Relaxed structures: MgHg3

In MgHg3, every Mg atom was replaced by Ca, Zr or Tl. Each began in the structure of MgHg3, and the atoms and the lattice relaxed within its symmetry.

MgHg3 (Pm-3m), unstable to distortion according to a learned potential, relaxed in r2SCAN (VASP):
{"group": "Pm-3m", "cell": {"a": 4.478}, "sites": [["Hg", "3c", 0, 0.5, 0.5], ["Mg", "1a", 0, 0, 0]]}

MgHg3 (Pm-3m), unstable to distortion according to a learned potential, relaxed in PBEsol (VASP):
{"group": "Pm-3m", "cell": {"a": 4.419}, "sites": [["Hg", "3c", 0, 0.5, 0.5], ["Mg", "1a", 0, 0, 0]]}

CaHg3 (Pm-3m), relaxed in r2SCAN (VASP):
{"group": "Pm-3m", "cell": {"a": 4.657}, "sites": [["Ca", "1a", 0, 0, 0], ["Hg", "3c", 0, 0.5, 0.5]]}

CaHg3 (Pm-3m), relaxed in PBEsol (VASP):
{"group": "Pm-3m", "cell": {"a": 4.581}, "sites": [["Ca", "1a", 0, 0, 0], ["Hg", "3c", 0, 0.5, 0.5]]}

ZrHg3 (Pm-3m), relaxed in r2SCAN (VASP):
{"group": "Pm-3m", "cell": {"a": 4.418}, "sites": [["Hg", "3c", 0, 0.5, 0.5], ["Zr", "1a", 0, 0, 0]]}

TlHg3 (Pm-3m), unstable to distortion according to a learned potential, relaxed in r2SCAN (VASP) (doubtful):
{"group": "Pm-3m", "cell": {"a": 4.793}, "sites": [["Hg", "3c", 0, 0.5, 0.5], ["Tl", "1a", 0, 0, 0]]}

TlHg3 (Pm-3m), unstable to distortion according to a learned potential, relaxed in PBEsol (VASP):
{"group": "Pm-3m", "cell": {"a": 4.665}, "sites": [["Hg", "3c", 0, 0.5, 0.5], ["Tl", "1a", 0, 0, 0]]}

TlHg3 (Pm-3m), held on the lattice of MgHg3, relaxed in r2SCAN (VASP):
{"group": "Pm-3m", "cell": {"a": 4.478}, "sites": [["Hg", "3c", 0, 0.5, 0.5], ["Tl", "1a", 0, 0, 0]]}

TlHg3 (Pm-3m), held on the lattice of MgHg3, relaxed in PBEsol (VASP):
{"group": "Pm-3m", "cell": {"a": 4.419}, "sites": [["Hg", "3c", 0, 0.5, 0.5], ["Tl", "1a", 0, 0, 0]]}
